Relaxed structures: CaMg3Zn8

One point defect at a time was put into CaMg3Zn8: Mg vacancy (next to 4 Mg and 12 Zn); Zn vacancy (site 3 of 4). The perfect cell has 36 atoms. Its lattice was held, and the atoms relaxed.

CaMg3Zn8 (Cm), relaxed in r2SCAN:
{"group": "Cm", "cell": {"a": 9.052, "b": 5.226, "c": 9.117, "beta": 109.33}, "sites": [["Ca", "2a", 0.4998, 0.5, 0.9996], ["Mg", "2a", 0.1213, 0.5, 0.8638], ["Mg", "2a", 0.1261, 0, 0.3786], ["Mg", "2a", 0.4988, 0, 0.4961], ["Zn", "2a", 0.0609, 0, 0.6806], ["Zn", "2a", 0.0632, 0.5, 0.193], ["Zn", "2a", 0.3115, 0, 0.9356], ["Zn", "2a", 0.3128, 0.5, 0.4369], ["Zn", "4b", 0.3098, 0.249, 0.6806], ["Zn", "4b", 0.3149, 0.2481, 0.193]]}

CaMg3Zn8 (Cm), relaxed in PBEsol:
{"group": "Cm", "cell": {"a": 9.01, "b": 5.202, "c": 9.075, "beta": 109.33}, "sites": [["Ca", "2a", 0.4997, 0.5, 0.9994], ["Mg", "2a", 0.122, 0.5, 0.8659], ["Mg", "2a", 0.1258, 0, 0.3775], ["Mg", "2a", 0.4989, 0, 0.4964], ["Zn", "2a", 0.0611, 0, 0.681], ["Zn", "2a", 0.063, 0.5, 0.1922], ["Zn", "2a", 0.3115, 0, 0.9354], ["Zn", "2a", 0.3127, 0.5, 0.4369], ["Zn", "4b", 0.31, 0.2491, 0.6811], ["Zn", "4b", 0.3146, 0.2483, 0.1922]]}

A neutral Mg vacancy (next to 4 Mg and 12 Zn) in CaMg3Zn8 (Cm), 36-atom cell, relaxed in r2SCAN:
35
Lattice="7.8396 4.5262 0 -7.8396 4.5262 0 -2.6132 1.5087 8.603" pbc="T T T"
Zn -5.225 6.04 0.547
Zn 5.223 6.031 0.547
Zn -0.006 6.038 0.564
Mg 0 3.023 1.171
Mg 2.608 7.54 1.171
Mg -2.608 7.541 1.379
Zn -1.299 0.765 2.748
Zn -2.61 3.002 2.745
Zn 2.603 3.017 2.741
Zn -6.518 5.286 2.745
Zn -3.925 5.269 2.748
Zn 3.915 5.29 2.741
Zn -1.302 5.268 2.758
Zn 1.293 5.288 2.757
Zn 0.013 7.546 2.758
Mg -5.228 3.019 4.338
Mg -0.002 3.019 4.338
Zn -7.828 4.533 4.842
Zn -2.613 4.512 4.842
Zn 2.605 4.531 4.833
Mg 5.227 5.907 5.305
Mg -5.115 6.099 5.305
Mg -0.107 6.097 5.312
Zn -6.523 3.767 6.929
Zn -3.93 3.766 6.929
Zn -1.298 3.766 6.929
Zn 1.299 3.77 6.923
Zn -7.84 6.047 6.929
Zn 2.611 6.042 6.923
Zn -3.915 8.295 6.948
Zn -2.612 6.047 6.954
Zn -1.316 8.291 6.954
Ca 0.016 6.026 8.601
Ca 5.211 6.027 8.6
Ca -5.227 6.053 8.6

A neutral Mg vacancy (next to 4 Mg and 12 Zn) in CaMg3Zn8 (Cm), 36-atom cell, relaxed in PBEsol:
35
Lattice="7.8032 4.5052 0 -7.8032 4.5052 0 -2.6011 1.5017 8.5638" pbc="T T T"
Zn -5.201 6.012 0.544
Zn 5.198 6.003 0.544
Zn -0.006 6.01 0.561
Mg 0 3.008 1.15
Mg 2.597 7.506 1.15
Mg -2.598 7.507 1.357
Zn -1.293 0.76 2.732
Zn -2.599 2.988 2.729
Zn 2.591 3.004 2.726
Zn -3.906 5.245 2.732
Zn -1.296 5.243 2.741
Zn -6.488 5.262 2.729
Zn 1.287 5.264 2.74
Zn 3.896 5.265 2.726
Zn 0.013 7.511 2.741
Mg -5.204 3.004 4.319
Mg -0.001 3.005 4.319
Zn -7.789 4.514 4.82
Zn -2.601 4.489 4.82
Zn 2.59 4.512 4.813
Mg 5.202 5.864 5.286
Mg -5.078 6.078 5.286
Mg -0.12 6.076 5.292
Zn -3.91 3.745 6.903
Zn -1.294 3.745 6.903
Zn -6.492 3.753 6.903
Zn 1.292 3.755 6.901
Zn -7.8 6.019 6.903
Zn -2.6 6.017 6.928
Zn 2.597 6.014 6.901
Zn -3.898 8.257 6.925
Zn -1.308 8.254 6.928
Ca -5.202 6.025 8.561
Ca 0.015 5.998 8.563
Ca 5.187 5.998 8.561

A neutral Zn vacancy (site 3 of 4) in CaMg3Zn8 (Cm), 36-atom cell, relaxed in r2SCAN:
35
Lattice="7.8396 4.5262 0 -7.8396 4.5262 0 -2.6132 1.5087 8.603" pbc="T T T"
Ca 2.613 4.526 0.013
Zn -2.613 1.522 0.539
Zn -5.238 6.028 0.539
Zn 0.051 6.006 0.581
Mg -5.217 3.03 1.156
Mg -0.006 3.003 1.156
Mg -2.653 7.566 1.247
Zn -1.306 0.776 2.733
Zn -2.614 3.027 2.725
Zn -6.542 5.277 2.725
Zn -3.939 5.27 2.733
Zn -1.29 5.281 2.73
Zn 0.008 7.529 2.73
Zn 2.618 3.005 2.786
Zn 1.333 5.266 2.793
Zn 3.932 5.283 2.786
Mg 0.018 3.032 4.333
Mg 2.61 7.521 4.333
Mg -2.618 7.546 4.383
Zn -2.613 4.563 4.843
Zn -0.032 9.034 4.843
Zn 2.709 4.471 4.955
Mg -2.597 1.546 5.313
Mg -5.251 6.003 5.313
Mg -0.009 6.04 5.342
Zn -6.529 3.773 6.933
Zn -3.931 3.779 6.932
Zn -1.306 3.768 6.933
Zn 1.297 3.793 6.937
Zn -7.851 6.041 6.932
Zn 2.59 6.033 6.937
Zn -2.614 6.082 6.941
Zn -1.348 8.275 6.941
Ca -5.198 6.102 8.561
Ca -2.657 10.503 8.561

A neutral Zn vacancy (site 3 of 4) in CaMg3Zn8 (Cm), 36-atom cell, relaxed in PBEsol:
35
Lattice="7.8032 4.5052 0 -7.8032 4.5052 0 -2.6011 1.5017 8.5638" pbc="T T T"
Ca 2.596 4.508 0.011
Zn -2.603 1.511 0.538
Zn -5.211 6.004 0.538
Zn 0.037 5.986 0.568
Mg -5.195 3.014 1.137
Mg -0.006 2.992 1.137
Mg -2.634 7.528 1.205
Zn -1.301 0.77 2.718
Zn -2.603 3.011 2.715
Zn -3.919 5.246 2.718
Zn -6.51 5.254 2.715
Zn -1.284 5.255 2.713
Zn 0.009 7.495 2.713
Zn 2.606 2.993 2.765
Zn 1.324 5.242 2.778
Zn 3.913 5.257 2.765
Mg 0.015 3.017 4.313
Mg 2.597 7.489 4.313
Mg -2.604 7.51 4.355
Zn -2.6 4.541 4.822
Zn -0.031 8.992 4.822
Zn 2.703 4.446 4.93
Mg -2.59 1.531 5.304
Mg -5.222 5.983 5.304
Mg -0.005 6.01 5.329
Zn -3.913 3.76 6.907
Zn -1.298 3.755 6.906
Zn 1.303 3.77 6.915
Zn -7.814 6.014 6.907
Zn 2.589 5.997 6.915
Zn -2.613 6.058 6.913
Zn -1.351 8.244 6.913
Zn 1.301 8.257 6.906
Ca -5.18 6.061 8.53
Ca -2.637 10.466 8.53
